Relaxed structures: Ge7C

In Ge7C, one Ge atom in 28 (site 3 of 7) was replaced by Al, P or Ga. All runs used one cell of 32 atoms, in which the atoms and the lattice relaxed.

Ge7C (Pm), relaxed in HSE06:
{"group": "Pm", "cell": {"a": 6.288, "b": 3.8, "c": 6.632, "beta": 90.32}, "sites": [["C", "1b", 0.4397, 0.5, 0.6647], ["Ge", "1a", 0.0447, 0, 0.1624], ["Ge", "1a", 0.4311, 0, 0.1687], ["Ge", "1a", 0.5461, 0, 0.7996], ["Ge", "1a", 0.944, 0, 0.8159], ["Ge", "1b", 0.1173, 0.5, 0.6654], ["Ge", "1b", 0.5453, 0.5, 0.3758], ["Ge", "1b", 0.9317, 0.5, 0.3476]]}

Al substituting for Ge (site 3 of 7) in Ge7C (Pm), 1 in 28, relaxed in r2SCAN:
32
Lattice="-6.3011 0 -6.6177 6.3389 0 -6.6535 6.32 -7.5395 -0.0179" pbc="T T T"
Ge 6.634 -7.512 -12.211
Ge 2.743 -3.768 -12.177
Ge 5.896 -5.655 -10.915
Ge -0.413 -1.871 -10.943
Ge 3.474 -5.655 -10.799
Ge 3.473 -1.882 -10.791
Ge 0.763 -5.655 -8.867
C 2.785 -5.655 -8.881
Al 7.197 -5.655 -8.873
C 2.785 -1.868 -8.876
Ge 0.755 -1.855 -8.844
Ge 9.82 -7.519 -7.993
Ge 3.47 -3.752 -7.965
Ge 5.951 -7.493 -7.882
Ge -0.329 -3.759 -7.852
Ge 5.951 -3.816 -7.882
Ge -2.85 -0.018 -7.947
Ge 0.295 -3.797 -5.558
Ge 6.621 -3.743 -5.601
Ge 0.301 -0.026 -5.583
Ge 2.721 -7.528 -5.526
Ge 2.721 -3.781 -5.526
Ge 2.724 -0.002 -5.541
Ge 5.922 -5.655 -4.362
Ge -0.432 -1.899 -4.308
Ge 3.455 -1.887 -4.155
Ge 3.502 -5.655 -4.145
C 2.853 -5.655 -2.234
Ge 0.736 -1.914 -2.209
C 2.766 -1.902 -2.24
Ge 3.481 -3.79 -1.339
Ge -0.348 -0.011 -1.217

Al substituting for Ge (site 3 of 7) in Ge7C (Pm), 1 in 28, relaxed in PBEsol:
32
Lattice="-6.2936 0 -6.6044 6.3397 0 -6.648 6.3167 -7.5137 -0.0218" pbc="T T T"
Ge 6.627 -7.48 -12.2
Ge 2.75 -3.753 -12.169
Ge 5.892 -5.635 -10.875
Ge -0.408 -1.865 -10.916
Ge 3.469 -5.635 -10.774
Ge 3.475 -1.874 -10.766
Ge 0.78 -5.635 -8.851
C 2.792 -5.635 -8.861
Al 7.235 -5.635 -8.86
C 2.797 -1.859 -8.857
Ge 0.777 -1.84 -8.824
Ge 9.818 -7.499 -7.996
Ge 3.456 -3.741 -7.967
Ge 5.937 -7.453 -7.895
Ge 5.937 -3.818 -7.895
Ge -0.328 -3.741 -7.852
Ge -2.861 -0.015 -7.945
Ge 0.288 -3.791 -5.552
Ge 6.614 -3.726 -5.614
Ge 0.297 -0.031 -5.592
Ge 2.721 -7.499 -5.523
Ge 2.721 -3.772 -5.523
Ge 2.727 -0.004 -5.542
Ge 5.93 -5.635 -4.357
Ge -0.431 -1.892 -4.29
Ge 3.511 -5.635 -4.131
Ge 3.452 -1.883 -4.14
C 2.881 -5.635 -2.223
Ge 0.754 -1.917 -2.198
C 2.774 -1.898 -2.23
Ge 3.478 -3.772 -1.348
Ge -0.351 -0.016 -1.226

Al substituting for Ge (site 3 of 7) in Ge7C (Pm), 1 in 28, relaxed in HSE06:
32
Lattice="-6.2993 0 -6.6273 6.3432 0 -6.6689 6.3212 -7.522 -0.0208" pbc="T T T"
Ge 6.634 -7.493 -12.244
Ge 2.747 -3.759 -12.203
Ge -0.408 -1.865 -10.958
Ge 5.901 -5.642 -10.93
Ge 3.476 -5.642 -10.811
Ge 3.477 -1.878 -10.803
Ge 0.775 -5.642 -8.887
C 2.792 -5.642 -8.895
Al 7.217 -5.642 -8.897
C 2.794 -1.863 -8.89
Ge 0.77 -1.848 -8.863
Ge 9.823 -7.504 -8.015
Ge 3.469 -3.745 -7.985
Ge -2.852 -0.016 -7.964
Ge 5.954 -7.472 -7.903
Ge 5.954 -3.811 -7.904
Ge -0.326 -3.748 -7.872
Ge 0.291 -3.79 -5.575
Ge 6.619 -3.733 -5.621
Ge 0.297 -0.028 -5.601
Ge 2.725 -0.002 -5.555
Ge 2.721 -7.511 -5.539
Ge 2.721 -3.772 -5.539
Ge 5.926 -5.642 -4.368
Ge -0.43 -1.896 -4.31
Ge 3.455 -1.883 -4.155
Ge 3.504 -5.642 -4.147
C 2.866 -5.642 -2.236
Ge 0.748 -1.913 -2.215
C 2.772 -1.898 -2.242
Ge 3.48 -3.779 -1.346
Ge -0.348 -0.013 -1.224

P substituting for Ge (site 3 of 7) in Ge7C (Pm), 1 in 28, relaxed in r2SCAN:
32
Lattice="-6.2468 0 -6.5764 6.2537 0 -6.5831 6.2503 -7.666 -0.0033" pbc="T T T"
Ge 0.317 -0.009 -12.056
Ge 2.732 -3.83 -12.042
Ge -0.408 -1.944 -10.897
Ge 5.857 -5.749 -10.842
Ge 3.416 -5.749 -10.687
Ge 3.422 -1.919 -10.697
Ge 0.717 -5.749 -8.754
C 2.748 -5.749 -8.777
P 6.996 -5.749 -8.793
C 2.771 -1.956 -8.779
Ge 0.741 -1.941 -8.782
Ge 3.405 -7.629 -7.932
Ge 3.405 -3.87 -7.932
Ge 3.36 -0.054 -7.917
Ge 5.939 -7.636 -7.826
Ge 5.939 -3.863 -7.826
Ge -0.38 -3.838 -7.759
Ge 6.556 -7.626 -5.515
Ge 6.556 -3.873 -5.515
Ge 0.313 -3.824 -5.476
Ge 2.733 -3.826 -5.476
Ge -3.517 -0.007 -5.473
Ge 2.728 -0.003 -5.462
Ge 5.798 -5.749 -4.273
Ge -0.412 -1.889 -4.317
Ge 3.366 -5.749 -4.123
Ge 3.419 -1.914 -4.117
C 2.624 -5.749 -2.213
Ge 0.738 -1.892 -2.203
C 2.767 -1.877 -2.199
Ge 3.357 -3.779 -1.337
Ge 5.867 -7.661 -1.182

P substituting for Ge (site 3 of 7) in Ge7C (Pm), 1 in 28, relaxed in PBEsol:
32
Lattice="-6.2243 0 -6.5623 6.2446 0 -6.5818 6.2344 -7.6541 -0.0097" pbc="T T T"
Ge 2.743 -3.825 -12.04
Ge 0.324 -0.009 -12.046
Ge -0.395 -1.945 -10.875
Ge 5.854 -5.741 -10.825
Ge 3.414 -5.741 -10.665
Ge 3.421 -1.92 -10.674
C 2.76 -5.741 -8.759
P 6.998 -5.741 -8.785
C 2.781 -1.965 -8.761
Ge 0.764 -1.949 -8.766
Ge 0.742 -5.741 -8.735
Ge 3.402 -7.618 -7.94
Ge 3.402 -3.863 -7.94
Ge 3.341 -0.048 -7.932
Ge 5.932 -7.626 -7.838
Ge 5.932 -3.855 -7.838
Ge -0.386 -3.837 -7.757
Ge 6.539 -7.61 -5.522
Ge 6.539 -3.871 -5.522
Ge 0.314 -3.818 -5.474
Ge 2.74 -3.818 -5.48
Ge -3.494 -0.009 -5.47
Ge 2.733 -0.002 -5.468
Ge 5.784 -5.741 -4.259
Ge -0.406 -1.882 -4.303
Ge 3.353 -5.741 -4.107
Ge 3.41 -1.907 -4.102
C 2.619 -5.741 -2.203
Ge 0.753 -1.878 -2.194
C 2.771 -1.862 -2.189
Ge 3.331 -3.779 -1.36
Ge 5.838 -7.644 -1.195

P substituting for Ge (site 3 of 7) in Ge7C (Pm), 1 in 28, relaxed in HSE06:
32
Lattice="-6.2401 0 -6.5786 6.2544 0 -6.5923 6.2473 -7.666 -0.0068" pbc="T T T"
Ge 2.739 -3.831 -12.051
Ge 0.319 -0.009 -12.07
Ge 5.863 -5.749 -10.853
Ge -0.402 -1.945 -10.907
Ge 3.419 -5.749 -10.688
Ge 3.423 -1.919 -10.7
Ge 0.731 -5.749 -8.764
C 2.756 -5.749 -8.782
P 7.001 -5.749 -8.805
C 2.777 -1.958 -8.784
Ge 0.754 -1.942 -8.793
Ge 3.405 -7.63 -7.943
Ge 3.405 -3.869 -7.943
Ge 3.355 -0.049 -7.93
Ge 5.943 -7.635 -7.844
Ge 5.943 -3.864 -7.844
Ge -0.377 -3.839 -7.772
Ge 6.553 -7.625 -5.527
Ge 6.553 -3.874 -5.527
Ge 0.311 -3.824 -5.485
Ge 2.735 -3.826 -5.481
Ge -3.512 -0.007 -5.474
Ge 2.732 -0.002 -5.466
Ge 5.796 -5.749 -4.279
Ge -0.409 -1.888 -4.321
Ge 3.361 -5.749 -4.119
Ge 3.416 -1.914 -4.114
C 2.624 -5.749 -2.212
Ge 0.747 -1.891 -2.208
C 2.77 -1.875 -2.199
Ge 3.348 -3.784 -1.345
Ge 5.863 -7.66 -1.194

Ga substituting for Ge (site 3 of 7) in Ge7C (Pm), 1 in 28, relaxed in r2SCAN (doubtful):
32
Lattice="-6.2981 0 -6.615 6.3356 0 -6.6504 6.3168 -7.5393 -0.0177" pbc="T T T"
Ge 6.634 -7.517 -12.207
Ge 2.745 -3.771 -12.171
Ge 5.903 -5.654 -10.917
Ge -0.412 -1.873 -10.94
Ge 3.479 -5.654 -10.791
Ge 3.473 -1.884 -10.787
Ge 0.763 -5.654 -8.862
C 2.787 -5.654 -8.875
Ga 7.153 -5.654 -8.868
C 2.785 -1.868 -8.872
Ge 0.756 -1.859 -8.842
Ge 9.808 -7.515 -7.991
Ge 3.473 -3.753 -7.961
Ge 5.958 -7.498 -7.876
Ge 5.958 -3.811 -7.876
Ge -2.844 -0.017 -7.943
Ge -0.333 -3.76 -7.849
Ge 9.043 -7.538 -5.556
Ge 0.299 -3.792 -5.557
Ge 6.62 -3.749 -5.595
Ge 0.304 -0.021 -5.577
Ge 2.722 -7.531 -5.524
Ge 2.722 -3.778 -5.524
Ge 5.912 -5.654 -4.355
Ge -0.431 -1.897 -4.308
Ge 3.454 -1.886 -4.154
Ge 3.491 -5.654 -4.144
C 2.84 -5.654 -2.234
Ge 0.738 -1.911 -2.209
C 2.767 -1.902 -2.24
Ge 3.473 -3.794 -1.34
Ge -0.352 -0.01 -1.217

Ga substituting for Ge (site 3 of 7) in Ge7C (Pm), 1 in 28, relaxed in PBEsol:
32
Lattice="-6.2884 0 -6.6031 6.334 0 -6.6463 6.3112 -7.5151 -0.0216" pbc="T T T"
Ge 6.626 -7.487 -12.2
Ge 2.751 -3.758 -12.164
Ge 5.9 -5.636 -10.881
Ge -0.406 -1.867 -10.915
Ge 3.475 -5.636 -10.768
Ge 3.472 -1.876 -10.764
C 2.794 -5.636 -8.857
Ga 7.184 -5.636 -8.855
C 2.796 -1.86 -8.855
Ge 0.781 -5.636 -8.847
Ge 0.778 -1.847 -8.824
Ge 9.801 -7.495 -7.996
Ge 3.461 -3.743 -7.965
Ge 5.945 -7.463 -7.89
Ge 5.945 -3.81 -7.89
Ge -0.334 -3.745 -7.851
Ge -2.85 -0.014 -7.944
Ge 0.292 -3.786 -5.554
Ge 6.61 -3.732 -5.605
Ge 0.299 -0.025 -5.584
Ge 2.723 -7.504 -5.525
Ge 2.723 -3.769 -5.525
Ge 2.728 0 -5.54
Ge 5.915 -5.636 -4.349
Ge -0.429 -1.891 -4.29
Ge 3.495 -5.636 -4.131
Ge 3.45 -1.881 -4.14
C 2.857 -5.636 -2.225
Ge 0.755 -1.91 -2.199
C 2.773 -1.898 -2.23
Ge 3.467 -3.777 -1.35
Ge -0.357 -0.012 -1.226

Ga substituting for Ge (site 3 of 7) in Ge7C (Pm), 1 in 28, relaxed in HSE06:
32
Lattice="-6.2974 0 -6.6249 6.341 0 -6.6662 6.3192 -7.5241 -0.0207" pbc="T T T"
Ge 6.636 -7.5 -12.24
Ge 2.749 -3.762 -12.197
Ge -0.408 -1.867 -10.955
Ge 5.906 -5.643 -10.934
Ge 3.48 -5.643 -10.805
Ge 3.476 -1.88 -10.8
Ge 0.777 -5.643 -8.881
C 2.794 -5.643 -8.89
Ga 7.175 -5.643 -8.891
Ge 0.771 -1.853 -8.861
C 2.795 -1.864 -8.887
Ge 9.815 -7.502 -8.014
Ge 3.472 -3.747 -7.982
Ge -2.847 -0.015 -7.962
Ge 5.96 -7.482 -7.898
Ge -0.33 -3.751 -7.87
Ge 5.96 -3.804 -7.898
Ge 0.295 -3.786 -5.574
Ge 6.619 -3.738 -5.614
Ge 0.3 -0.024 -5.594
Ge 2.727 0 -5.552
Ge 2.723 -7.515 -5.538
Ge 2.723 -3.771 -5.538
Ge 5.918 -5.643 -4.363
Ge -0.43 -1.895 -4.309
Ge 3.454 -1.882 -4.155
Ge 3.494 -5.643 -4.145
C 2.855 -5.643 -2.236
Ge 0.75 -1.909 -2.216
C 2.773 -1.898 -2.241
Ge 3.474 -3.784 -1.348
Ge -0.351 -0.012 -1.224
